Monoclinic Ti4Bi2SbAs5 from first principles

This crystal was built from Ti2BiSb3 (Fmm2) by replacing 83.3% of the Sb by As in an ordered pattern.

How was it computed?
Structure relaxed by r2SCAN in a DFT program. Relaxed separately: the hybrid HSE06 and PBEsol.

Computing times, on virtual CPUs of a shared AMD EPYC server
Method | k-points | One run
r2SCAN | 5×5×5 | 2.1 min on 1 CPU
PBEsol | 5×5×5 | 92 s on 1 CPU
HSE06 | 5×5×5 | 1.8 min on 6 CPUs
One run is the wall time to compute the 12-atom cell from scratch, at fixed geometry with those k-points, plus any analysis of its bands, orbitals and charges, which differs between methods.

HSE06 tends to make a metal's bands too wide and its moments too large, so a GGA is often nearer to measurement. The density of states is a broadened average over interpolated bands, and can be 20% or more from the value at the Fermi level itself.

Where are the atoms?
data_Ti4Bi2SbAs5
_symmetry_space_group_name_H-M 'Pm'
_symmetry_Int_Tables_number 6
_cell_length_a 6.345
_cell_length_b 5.762
_cell_length_c 6.356
_cell_angle_alpha 90
_cell_angle_beta 91.33
_cell_angle_gamma 90
loop_
_atom_site_label
_atom_site_fract_x
_atom_site_fract_y
_atom_site_fract_z
Ti1 0.2479 0.2527 0.7453
Ti2 0.7628 0.2524 0.2597
As1 0.09 0.5 0.0803
As2 0.5834 0 0.5865
As3 0.8957 0.5 0.6143
Sb1 0.3971 0 0.1104
As4 0.6112 0.5 0.8987
As5 0.1015 0 0.4062
Bi1 0.3937 0.5 0.3852
Bi2 0.8869 0 0.8891

What does the calculation predict?
Property | r2SCAN | HSE06 | PBEsol
Formation energy (eV/atom) | −0.439 | −0.470 | −0.464
Volume per atom (Å³) | 19.36 | 18.94 | 18.76
Bulk modulus (GPa) | n/a | n/a | 108
Density of states within 0.4 eV of E_F (states/eV per atom) | 0.32 | 0.20 | 0.36
Shear modulus (GPa) | n/a | n/a | 60
Debye temperature from elasticity (K) | n/a | n/a | 338

It has no band gap in r2SCAN, and the states at the Fermi level are mainly Ti d. It has none in HSE06 either.

What is known of its stability?
At 0 K, r2SCAN finds no imaginary vibration at the zone centre. Its r2SCAN energy of mixing from Ti2BiSb3 and Ti2BiAs3 in the Fmm2 structure is +7 meV/atom.